Tetragonal BaPd4Ge4 from first principles

The starting structure is a calculated one from the Alexandria database (agm003591259).

VASP relaxed the cell in r2SCAN, with PBE PAW potentials (Ge_d, Pd, Ba_sv_GW), a 520 eV cutoff, Gaussian smearing of 0.1 eV. A copy was also relaxed with PBEsol (GPAW) and the machine-learned potential MACE-MPA-0.

Computing times, on virtual CPUs of a shared Intel Xeon server
Method | k-points | One run
r2SCAN (VASP) | 7×7×7 | not given
r2SCAN (GPAW) | 7×7×7 | 4.6 min on 8 CPUs
PBEsol (GPAW) | 7×7×7 | 2.4 min on 4 CPUs
MS-PBEl (VASP) | 7×7×7 | not given
MACE-MPA-0 | n/a | under 1 s on 1 CPU
One run is the wall time to compute the 9-atom cell from scratch, at fixed geometry with those k-points, plus any analysis of its bands, orbitals and charges, which differs between methods.

The density of states is a broadened average over interpolated bands, and can be 20% or more from the value at the Fermi level itself.

The crystal is tetragonal (I4/m). Its primitive cell in POSCAR format:
BaPd4Ge4
1.0
-4.3279 4.3279 2.4044
4.3279 -4.3279 2.4044
4.3279 4.3279 -2.4044
Ge Pd Ba
4 4 1
Direct
0.1974 0.6596 0.8569
0.8026 0.3404 0.1431
0.3404 0.1974 0.5378
0.6596 0.8026 0.4622
0.1142 0.3826 0.4967
0.8858 0.6174 0.5033
0.6174 0.1142 0.7316
0.3826 0.8858 0.2684
0 0 0

Formation energy (eV/atom): r2SCAN gives −0.510, PBEsol gives −0.549, MACE-MPA-0 gives −0.505
Volume per atom (Å³): r2SCAN gives 20.02, PBEsol gives 19.58, MACE-MPA-0 gives 20.12
Bulk modulus (GPa): MACE-MPA-0 gives 79
Density of states at E_F (states/eV per atom): r2SCAN gives 0.30, PBEsol gives 0.31

It has no band gap in r2SCAN, and the states at the Fermi level are mainly Pd d and Ge p.

At 0 K, MACE-MPA-0 finds a vibration that is very soft or unstable.